Relaxed structures: Cd5ZnSTe5

In Cd5ZnSTe5, every Zn atom was replaced by Mg or Hg. Each began in the structure of Cd5ZnSTe5, and the atoms and the lattice relaxed within its symmetry.

Cd5ZnSTe5 (Pmm2), relaxed in PBEsol (GPAW):
{"group": "Pmm2", "cell": {"a": 4.453, "b": 4.453, "c": 18.833}, "sites": [["Cd", "1a", 0, 0, 0.35], ["Cd", "1a", 0, 0, 0.6643], ["Cd", "1a", 0, 0, 0.9954], ["Cd", "1d", 0.5, 0.5, 0.173], ["Cd", "1d", 0.5, 0.5, 0.4875], ["S", "1b", 0, 0.5, 0.4187], ["Te", "1b", 0, 0.5, 0.0842], ["Te", "1b", 0, 0.5, 0.7536], ["Te", "1c", 0.5, 0, 0.2615], ["Te", "1c", 0.5, 0, 0.5759], ["Te", "1c", 0.5, 0, 0.9061], ["Zn", "1d", 0.5, 0.5, 0.8298]]}

Cd5MgSTe5 (Pmm2), relaxed in PBEsol (GPAW):
{"group": "Pmm2", "cell": {"a": 4.507, "b": 4.507, "c": 18.937}, "sites": [["Cd", "1a", 0, 0, 0.0028], ["Cd", "1a", 0, 0, 0.3501], ["Cd", "1a", 0, 0, 0.6568], ["Cd", "1d", 0.5, 0.5, 0.1769], ["Cd", "1d", 0.5, 0.5, 0.4837], ["Mg", "1d", 0.5, 0.5, 0.8298], ["S", "1b", 0, 0.5, 0.4169], ["Te", "1b", 0, 0.5, 0.0898], ["Te", "1b", 0, 0.5, 0.7442], ["Te", "1c", 0.5, 0, 0.2635], ["Te", "1c", 0.5, 0, 0.5702], ["Te", "1c", 0.5, 0, 0.9154]]}

Cd5MgSTe5 (Pmm2), relaxed in r2SCAN (VASP):
{"group": "Pmm2", "cell": {"a": 4.561, "b": 4.561, "c": 19.133}, "sites": [["Cd", "1a", 0, 0, 0.0014], ["Cd", "1a", 0, 0, 0.3505], ["Cd", "1a", 0, 0, 0.6579], ["Cd", "1d", 0.5, 0.5, 0.1765], ["Cd", "1d", 0.5, 0.5, 0.484], ["Mg", "1d", 0.5, 0.5, 0.8297], ["S", "1b", 0, 0.5, 0.4172], ["Te", "1b", 0, 0.5, 0.089], ["Te", "1b", 0, 0.5, 0.7459], ["Te", "1c", 0.5, 0, 0.2636], ["Te", "1c", 0.5, 0, 0.5708], ["Te", "1c", 0.5, 0, 0.9135]]}

Cd5HgSTe5 (Pmm2), relaxed in PBEsol (GPAW):
{"group": "Pmm2", "cell": {"a": 4.517, "b": 4.517, "c": 18.968}, "sites": [["Cd", "1a", 0, 0, 0.3447], ["Cd", "1a", 0, 0, 0.6499], ["Cd", "1a", 0, 0, 0.9957], ["Cd", "1d", 0.5, 0.5, 0.5172], ["Cd", "1d", 0.5, 0.5, 0.8223], ["Hg", "1d", 0.5, 0.5, 0.1702], ["S", "1c", 0.5, 0, 0.5835], ["Te", "1b", 0, 0.5, 0.0822], ["Te", "1b", 0, 0.5, 0.431], ["Te", "1b", 0, 0.5, 0.736], ["Te", "1c", 0.5, 0, 0.2582], ["Te", "1c", 0.5, 0, 0.909]]}

Cd5HgSTe5 (Pmm2), relaxed in r2SCAN (VASP):
{"group": "Pmm2", "cell": {"a": 4.575, "b": 4.575, "c": 19.192}, "sites": [["Cd", "1a", 0, 0, 0.3445], ["Cd", "1a", 0, 0, 0.6495], ["Cd", "1a", 0, 0, 0.9962], ["Cd", "1d", 0.5, 0.5, 0.5173], ["Cd", "1d", 0.5, 0.5, 0.8222], ["Hg", "1d", 0.5, 0.5, 0.1703], ["S", "1c", 0.5, 0, 0.5834], ["Te", "1b", 0, 0.5, 0.0829], ["Te", "1b", 0, 0.5, 0.4311], ["Te", "1b", 0, 0.5, 0.7357], ["Te", "1c", 0.5, 0, 0.2578], ["Te", "1c", 0.5, 0, 0.9092]]}
